Relaxed structures: PbTiO3

In PbTiO3, every Ti atom was replaced by Zr, Nb, Sn or Hf. Each began in the structure of PbTiO3, and the atoms and the lattice relaxed within its symmetry.

PbZrO3 (Pm-3m), unstable to distortion according to a learned potential, relaxed in LDA (SIESTA):
{"group": "Pm-3m", "cell": {"a": 4.116}, "sites": [["O", "3c", 0, 0.5, 0.5], ["Pb", "1a", 0, 0, 0], ["Zr", "1b", 0.5, 0.5, 0.5]]}

PbNbO3 (Pm-3m), held on the lattice of PbTiO3, relaxed in LDA (SIESTA):
{"group": "Pm-3m", "cell": {"a": 3.896}, "sites": [["Nb", "1b", 0.5, 0.5, 0.5], ["O", "3c", 0, 0.5, 0.5], ["Pb", "1a", 0, 0, 0]]}
